Crystal record: Co2Pd3Si10 (I4/mmm)

This crystal was built from Co2Ni3Si10 (I4/mmm; itself made from NiSi2 by substitution) by replacing Ni by Pd.

Method
Structure relaxed by PBEsol in a DFT program. Relaxed separately: the machine-learned potential SevenNet-l3i5 and r2SCAN+rVV10.

Computing times, on virtual CPUs of a shared Intel Xeon (Granite Rapids) server
Method | k-points | One run
PBEsol | 8×8×8 | 2.2 min on 1 CPU
r2SCAN+rVV10 | 8×8×8 | 1.9 min on 6 CPUs
SevenNet-l3i5 | n/a | under 1 s on 1 CPU
One run is the wall time to compute the 15-atom cell from scratch, at fixed geometry with those k-points, plus any analysis of its bands, orbitals and charges, which differs between methods.

The density of states is a broadened average over interpolated bands, and can be 20% or more from the value at the Fermi level itself. The properties listed below are for a state with no moment on Co.

Properties
Formation energy (eV/atom): PBEsol gives −0.415, SevenNet-l3i5 gives −0.347, r2SCAN+rVV10 gives −0.280
Volume per atom (Å³): PBEsol gives 14.32, SevenNet-l3i5 gives 14.79, r2SCAN+rVV10 gives 14.29
Bulk modulus (GPa): SevenNet-l3i5 gives 133
Density of states within 0.4 eV of E_F (states/eV per atom): PBEsol gives 0.26, r2SCAN+rVV10 gives 0.24

It has no band gap in PBEsol.

Stability
At 0 K, SevenNet-l3i5 finds no imaginary vibration in a supercell of 60 atoms.

Structure
The crystal is tetragonal (I4/mmm). Its primitive cell in POSCAR format:
Co2Pd3Si10
1.0
0 -3.8201 0
-3.8201 0 0
1.91 -1.91 -14.7191
Si Co Pd
10 2 3
Direct
0.25 0.25 0.5
0.3385 0.1615 0.3231
0.8385 0.6615 0.3231
0.946 0.554 0.108
0.446 0.054 0.108
0.554 0.946 0.892
0.054 0.446 0.892
0.1615 0.3385 0.6769
0.6615 0.8385 0.6769
0.75 0.75 0.5
0.7042 0.2958 0.5915
0.2958 0.7042 0.4085
0.893 0.107 0.214
0.5 0.5 0
0.107 0.893 0.786